Relaxed structures: Zn2Sn2AsSb3

In Zn2Sn2AsSb3, one Sb atom in 12 (site 1 of 2) was replaced by Se, Te or Bi. All runs used one cell of 32 atoms, in which the atoms and the lattice relaxed.

Zn2Sn2AsSb3 (C2), relaxed in LC-ωPBE+SOC:
{"group": "C2", "cell": {"a": 13.614, "b": 6.073, "c": 6.077, "beta": 116.3}, "sites": [["As", "2b", 0, 0.78, 0.5], ["Sb", "2a", 0, 0.243, 0], ["Sb", "4c", 0.2498, 0.2636, 0.7737], ["Sn", "4c", 0.1216, 0.5246, 0.3818], ["Zn", "4c", 0.1196, 0.0005, 0.8554]]}

Se substituting for Sb (site 1 of 2) in Zn2Sn2AsSb3 (C2), 1 in 12, relaxed in r2SCAN:
32
Lattice="-2.7533 6.2127 5.5695 -2.7533 -6.2127 5.5695 13.7942 0 -0.0197" pbc="T T T"
Zn 11.765 -0.023 0.804
Sn 7.468 0.132 2.148
As -1.322 -1.346 2.79
As 5.473 1.791 2.793
Sn 10.442 -2.938 3.429
Sn 3.496 0.155 3.439
Sn 10.352 3.235 3.428
Sb 1.328 -4.63 4.329
Sb 8.207 -1.49 4.339
Sb 1.314 1.678 4.332
Sb 8.145 4.749 4.335
Zn 6.193 -3.125 4.766
Zn -0.693 0.028 4.759
Zn 6.096 3.136 4.773
Sb -2.753 -4.725 5.569
Sb 4.144 -1.619 5.56
Sb -2.753 1.481 5.569
Se 4.144 4.654 5.56
Zn 2.192 3.136 6.346
Zn 2.094 -3.125 6.353
Zn 8.98 0.028 6.36
Sb 6.959 -4.63 6.79
Sb 0.08 -1.49 6.78
Sb 6.973 1.678 6.787
Sb 0.143 4.749 6.784
Sn -2.154 -2.938 7.69
Sn 4.792 0.155 7.681
Sn -2.064 3.235 7.691
As 9.61 -1.346 8.329
As 2.815 1.791 8.327
Sn 0.819 0.132 8.972
Zn -3.477 -0.023 10.316

Se substituting for Sb (site 1 of 2) in Zn2Sn2AsSb3 (C2), 1 in 12, relaxed in PBEsol:
32
Lattice="-2.7352 6.181 5.541 -2.7352 -6.181 5.541 13.7056 0 -0.0185" pbc="T T T"
Zn 11.698 -0.032 0.806
Sn 7.429 0.134 2.145
As -1.304 -1.331 2.781
As 5.441 1.793 2.782
Sn 10.376 -2.923 3.414
Sn 3.47 0.153 3.421
Sn 10.278 3.211 3.413
Sb 1.307 -4.611 4.322
Sb 8.145 -1.487 4.333
Sb 1.302 1.678 4.326
Sb 8.084 4.726 4.328
Zn 6.147 -3.117 4.74
Zn -0.682 0.029 4.735
Zn 6.037 3.136 4.755
Sb -2.735 -4.712 5.541
Sb 4.118 -1.622 5.532
Sb -2.735 1.457 5.541
Se 4.118 4.64 5.532
Zn 2.089 -3.117 6.323
Zn 8.918 0.029 6.329
Zn 2.198 3.136 6.309
Sb 6.928 -4.611 6.741
Sb 0.09 -1.487 6.731
Sb 6.933 1.678 6.738
Sb 0.151 4.726 6.736
Sn -2.141 -2.923 7.65
Sn 4.765 0.153 7.642
Sn -2.043 3.211 7.65
As 9.54 -1.331 8.283
As 2.794 1.793 8.281
Sn 0.806 0.134 8.919
Zn -3.463 -0.032 10.258

Te substituting for Sb (site 1 of 2) in Zn2Sn2AsSb3 (C2), 1 in 12, relaxed in r2SCAN:
32
Lattice="-2.7618 6.2405 5.5918 -2.7618 -6.2405 5.5918 13.8609 0 -0.0076" pbc="T T T"
Zn 11.821 -0.011 0.809
Sn 7.57 0.203 2.233
As -1.366 -1.339 2.793
As 5.505 1.792 2.794
Sn 10.485 -2.958 3.449
Sn 3.522 0.146 3.462
Sn 10.457 3.268 3.452
Sb 1.304 1.647 4.339
Sb 8.236 4.774 4.348
Sb 1.305 -4.607 4.352
Sb 8.255 -1.499 4.382
Zn 6.219 -3.124 4.792
Zn -0.717 0.006 4.77
Zn 6.271 3.065 4.758
Sb -2.762 -4.738 5.592
Sb 4.169 -1.626 5.588
Sb -2.762 1.494 5.592
Te 4.169 4.655 5.588
Zn 2.119 -3.124 6.384
Zn 9.055 0.006 6.406
Zn 2.066 3.065 6.418
Sb 7.033 -4.607 6.824
Sb 0.082 -1.499 6.794
Sb 7.033 1.647 6.837
Sb 0.101 4.774 6.828
Sn -2.147 -2.958 7.727
Sn 4.816 0.146 7.714
Sn -2.12 3.268 7.724
As 9.703 -1.339 8.383
As 2.832 1.792 8.382
Sn 0.768 0.203 8.943
Zn -3.483 -0.011 10.366

Te substituting for Sb (site 1 of 2) in Zn2Sn2AsSb3 (C2), 1 in 12, relaxed in PBEsol:
32
Lattice="-2.7415 6.2074 5.5655 -2.7415 -6.2074 5.5655 13.7675 0 -0.0034" pbc="T T T"
Zn 11.746 -0.02 0.817
Sn 7.532 0.206 2.229
As -1.347 -1.323 2.785
As 5.471 1.794 2.782
Sn 10.418 -2.945 3.439
Sn 3.497 0.143 3.444
Sn 10.381 3.243 3.445
Sb 1.282 -4.58 4.348
Sb 1.295 1.646 4.331
Sb 8.174 4.752 4.345
Sb 8.192 -1.496 4.375
Zn -0.703 0.005 4.749
Zn 6.216 3.06 4.741
Zn 6.17 -3.113 4.77
Sb -2.742 -4.729 5.565
Sb 4.142 -1.625 5.564
Sb -2.742 1.464 5.565
Te 4.142 4.64 5.564
Zn 2.114 -3.113 6.357
Zn 8.987 0.005 6.379
Zn 2.068 3.06 6.387
Sb 7.002 -4.58 6.78
Sb 0.093 -1.496 6.752
Sb 6.99 1.646 6.796
Sb 0.11 4.752 6.782
Sn -2.133 -2.945 7.688
Sn 4.788 0.143 7.683
Sn -2.097 3.243 7.682
As 9.631 -1.323 8.343
As 2.813 1.794 8.345
Sn 0.753 0.206 8.899
Zn -3.462 -0.02 10.311

Te substituting for Sb (site 1 of 2) in Zn2Sn2AsSb3 (C2), 1 in 12, relaxed in HSE06:
32
Lattice="-2.7755 6.2475 5.5876 -2.7755 -6.2475 5.5876 13.9261 0 -0.0093" pbc="T T T"
Zn 11.867 -0.003 0.807
Sn 7.594 0.199 2.214
As -1.378 -1.371 2.788
As 5.525 1.774 2.794
Sn 10.531 -2.966 3.45
Sn 3.533 0.152 3.464
Sn 10.502 3.275 3.45
Sb 1.326 -4.607 4.328
Sb 1.312 1.644 4.316
Sb 8.279 4.781 4.322
Sb 8.307 -1.498 4.353
Zn 6.253 -3.114 4.788
Zn -0.727 0.006 4.766
Zn 6.301 3.07 4.756
Sb -2.775 -4.735 5.588
Sb 4.188 -1.606 5.583
Sb -2.775 1.516 5.588
Te 4.188 4.649 5.583
Zn 2.122 -3.114 6.378
Zn 9.102 0.006 6.4
Zn 2.074 3.07 6.41
Sb 7.049 -4.607 6.837
Sb 0.068 -1.498 6.812
Sb 7.063 1.644 6.85
Sb 0.096 4.781 6.844
Sn -2.156 -2.966 7.716
Sn 4.842 0.152 7.702
Sn -2.127 3.275 7.716
As 9.753 -1.371 8.378
As 2.851 1.774 8.372
Sn 0.781 0.199 8.952
Zn -3.491 -0.003 10.359

Bi substituting for Sb (site 1 of 2) in Zn2Sn2AsSb3 (C2), 1 in 12, relaxed in r2SCAN:
32
Lattice="-2.7706 6.2244 5.5733 -2.7706 -6.2244 5.5733 13.8845 0 -0.0181" pbc="T T T"
Zn 11.823 0.017 0.796
Sn 7.581 0.158 2.122
As 12.478 -1.34 2.761
As 5.563 1.766 2.763
Sn 10.468 -2.945 3.431
Sn 3.547 0.161 3.44
Sn 10.497 3.284 3.423
Sb 1.313 -4.574 4.322
Sb 8.252 -1.458 4.336
Sb 1.3 1.625 4.315
Sb 8.273 4.766 4.317
Zn -0.733 -0.004 4.747
Zn 6.327 3.052 4.715
Zn 6.233 -3.105 4.758
Sb -2.771 -4.72 5.573
Sb 4.172 -1.616 5.564
Sb -2.771 1.509 5.573
Bi 4.172 4.52 5.564
Zn 2.11 -3.105 6.37
Zn 9.076 -0.004 6.381
Zn 2.016 3.052 6.413
Sb 7.03 -4.574 6.806
Sb 0.091 -1.458 6.793
Sb 7.043 1.625 6.813
Sb 0.071 4.766 6.812
Sn -2.125 -2.945 7.697
Sn 4.797 0.161 7.688
Sn -2.154 3.284 7.705
As -4.135 -1.34 8.368
As 2.781 1.766 8.366
Sn 0.762 0.158 9.007
Zn -3.48 0.017 10.332

Bi substituting for Sb (site 1 of 2) in Zn2Sn2AsSb3 (C2), 1 in 12, relaxed in PBEsol:
32
Lattice="-2.7515 6.191 5.5516 -2.7515 -6.191 5.5516 13.801 0 -0.012" pbc="T T T"
Zn 11.754 0.02 0.806
Sn 7.541 0.152 2.116
As 12.404 -1.322 2.754
As 5.53 1.764 2.753
Sn 10.4 -2.928 3.429
Sn 3.523 0.154 3.431
Sn 10.429 3.269 3.423
Sb 1.3 -4.541 4.315
Sb 8.191 -1.442 4.344
Sb 1.287 1.621 4.308
Sb 8.211 4.747 4.325
Zn 6.196 -3.093 4.739
Zn -0.729 -0.003 4.719
Zn 6.29 3.026 4.696
Sb 4.149 -1.624 5.546
Bi 4.149 4.479 5.546
Sb -2.752 -4.708 5.552
Sb -2.752 1.488 5.552
Zn 2.102 -3.093 6.352
Zn 9.027 -0.003 6.372
Zn 2.008 3.026 6.396
Sb 0.107 -1.442 6.747
Sb 6.997 -4.541 6.776
Sb 7.011 1.621 6.783
Sb 0.087 4.747 6.766
Sn -2.102 -2.928 7.662
Sn 4.774 0.154 7.661
Sn -2.131 3.269 7.668
As -4.106 -1.322 8.337
As 2.768 1.764 8.339
Sn 0.757 0.152 8.975
Zn -3.456 0.02 10.285

Bi substituting for Sb (site 1 of 2) in Zn2Sn2AsSb3 (C2), 1 in 12, relaxed in HSE06:
32
Lattice="-2.7616 6.2336 5.5755 -2.7616 -6.2336 5.5755 13.8911 0 0.0076" pbc="T T T"
Zn 11.828 0.019 0.82
Sn 7.592 0.156 2.136
As 12.49 -1.371 2.788
As 5.57 1.74 2.779
Sn 10.476 -2.956 3.458
Sn 3.55 0.157 3.456
Sn 10.504 3.284 3.451
Sb 1.33 -4.575 4.312
Sb 8.273 -1.456 4.337
Sb 1.317 1.632 4.306
Sb 8.292 4.779 4.318
Zn 6.337 3.061 4.735
Zn 6.247 -3.106 4.773
Zn -0.722 -0.002 4.751
Sb -2.762 -4.707 5.575
Sb 4.184 -1.597 5.579
Sb -2.762 1.533 5.575
Bi 4.184 4.552 5.579
Zn 2.121 -3.106 6.385
Zn 9.09 -0.002 6.407
Zn 2.031 3.061 6.424
Sb 7.038 -4.575 6.846
Sb 0.095 -1.456 6.822
Sb 0.076 4.779 6.84
Sb 7.051 1.632 6.853
Sn -2.108 -2.956 7.7
Sn 4.818 0.157 7.703
Sn -2.136 3.284 7.708
As -4.122 -1.371 8.371
As 2.798 1.74 8.38
Sn 0.776 0.156 9.023
Zn -3.46 0.019 10.338

Bi substituting for Sb (site 1 of 2) in Zn2Sn2AsSb3 (C2), 1 in 12, relaxed in LC-ωPBE+SOC:
32
Lattice="-2.7029 6.0819 5.4561 -2.7029 -6.0819 5.4561 13.6236 0 0.0213" pbc="T T T"
Zn 11.599 0.019 0.807
Sn 7.441 0.151 2.099
As 12.253 -1.333 2.741
As 5.463 1.703 2.727
Sn 10.285 -2.883 3.396
Sn 3.491 0.153 3.385
Sn 10.311 3.203 3.389
Sb 1.314 -4.466 4.218
Sb 8.125 -1.424 4.249
Sb 1.302 1.59 4.21
Sb 8.141 4.659 4.23
Zn 6.134 -3.029 4.685
Zn -0.7 0 4.657
Zn 6.218 2.988 4.652
Sb -2.703 -4.592 5.456
Sb 4.109 -1.559 5.467
Sb -2.703 1.493 5.456
Bi 4.109 4.437 5.467
Zn 2.084 -3.029 6.248
Zn 8.917 0 6.276
Zn 1.999 2.988 6.282
Sb 6.904 -4.466 6.715
Sb 0.093 -1.424 6.684
Sb 6.916 1.59 6.724
Sb 0.077 4.659 6.703
Sn -2.067 -2.883 7.538
Sn 4.726 0.153 7.548
Sn -2.093 3.203 7.545
As -4.036 -1.333 8.192
As 2.755 1.703 8.206
Sn 0.776 0.151 8.835
Zn -3.381 0.019 10.126
